Relaxed structures: SnSi7

Biaxial strain was applied to SnSi7 in the (001) plane. Positive strain is tensile. Indices refer to the conventional cell of the ordered crystal (Pm). The atoms and the rest of the lattice relaxed, so that the only stress is the imposed one.

SnSi7 (Pm), -0.5% biaxial strain in the (001) plane, relaxed in PBE (VASP):
{"group": "Pm", "cell": {"a": 7.898, "b": 3.943, "c": 11.933, "beta": 109.25}, "sites": [["Si", "1a", 0.1055, 0, 0.2447], ["Si", "1a", 0.1863, 0, 0.8864], ["Si", "1a", 0.3814, 0, 0.7731], ["Si", "1a", 0.631, 0, 0.2316], ["Si", "1a", 0.6953, 0, 0.8746], ["Si", "1a", 0.8837, 0, 0.7517], ["Si", "1a", 0.925, 0, 0.368], ["Si", "1b", 0.0552, 0.5, 0.1254], ["Si", "1b", 0.247, 0.5, 0.0063], ["Si", "1b", 0.5232, 0.5, 0.5122], ["Si", "1b", 0.5634, 0.5, 0.1134], ["Si", "1b", 0.7536, 0.5, 0.9939], ["Si", "1b", 0.8246, 0.5, 0.63], ["Si", "1b", 0.9772, 0.5, 0.4886], ["Sn", "1a", 0.4415, 0, 0.3701], ["Sn", "1b", 0.306, 0.5, 0.6301]]}

SnSi7 (Pm), -1% biaxial strain in the (001) plane, relaxed in PBE (VASP):
{"group": "Pm", "cell": {"a": 7.858, "b": 3.923, "c": 11.967, "beta": 109.09}, "sites": [["Si", "1a", 0.1055, 0, 0.2448], ["Si", "1a", 0.1861, 0, 0.8864], ["Si", "1a", 0.3813, 0, 0.7731], ["Si", "1a", 0.631, 0, 0.2316], ["Si", "1a", 0.6955, 0, 0.8745], ["Si", "1a", 0.8838, 0, 0.7516], ["Si", "1a", 0.9249, 0, 0.368], ["Si", "1b", 0.0551, 0.5, 0.1254], ["Si", "1b", 0.2469, 0.5, 0.0063], ["Si", "1b", 0.5232, 0.5, 0.5123], ["Si", "1b", 0.5635, 0.5, 0.1133], ["Si", "1b", 0.7537, 0.5, 0.9939], ["Si", "1b", 0.8248, 0.5, 0.63], ["Si", "1b", 0.9771, 0.5, 0.4885], ["Sn", "1a", 0.4416, 0, 0.3701], ["Sn", "1b", 0.3058, 0.5, 0.6301]]}

SnSi7 (Pm), -1.5% biaxial strain in the (001) plane, relaxed in PBE (VASP):
{"group": "Pm", "cell": {"a": 7.818, "b": 3.904, "c": 12.0, "beta": 108.94}, "sites": [["Si", "1a", 0.1055, 0, 0.2448], ["Si", "1a", 0.1859, 0, 0.8865], ["Si", "1a", 0.3812, 0, 0.7732], ["Si", "1a", 0.631, 0, 0.2315], ["Si", "1a", 0.6957, 0, 0.8744], ["Si", "1a", 0.884, 0, 0.7515], ["Si", "1a", 0.9248, 0, 0.368], ["Si", "1b", 0.0551, 0.5, 0.1255], ["Si", "1b", 0.2468, 0.5, 0.0064], ["Si", "1b", 0.5233, 0.5, 0.5124], ["Si", "1b", 0.5635, 0.5, 0.1133], ["Si", "1b", 0.7538, 0.5, 0.9939], ["Si", "1b", 0.825, 0.5, 0.6299], ["Si", "1b", 0.977, 0.5, 0.4883], ["Sn", "1a", 0.4417, 0, 0.3702], ["Sn", "1b", 0.3055, 0.5, 0.6302]]}

SnSi7 (Pm), -1.5% biaxial strain in the (001) plane, other dimensions held, relaxed in PBE (VASP):
{"group": "Pm", "cell": {"a": 7.818, "b": 3.904, "c": 11.878, "beta": 109.14}, "sites": [["Si", "1a", 0.1055, 0, 0.245], ["Si", "1a", 0.186, 0, 0.8868], ["Si", "1a", 0.3812, 0, 0.7734], ["Si", "1a", 0.631, 0, 0.2311], ["Si", "1a", 0.6957, 0, 0.8741], ["Si", "1a", 0.8842, 0, 0.7516], ["Si", "1a", 0.9248, 0, 0.3681], ["Si", "1b", 0.0551, 0.5, 0.1257], ["Si", "1b", 0.2468, 0.5, 0.0067], ["Si", "1b", 0.5235, 0.5, 0.5126], ["Si", "1b", 0.5634, 0.5, 0.1129], ["Si", "1b", 0.7539, 0.5, 0.9936], ["Si", "1b", 0.8252, 0.5, 0.6302], ["Si", "1b", 0.9766, 0.5, 0.4883], ["Sn", "1a", 0.4418, 0, 0.37], ["Sn", "1b", 0.3053, 0.5, 0.63]]}
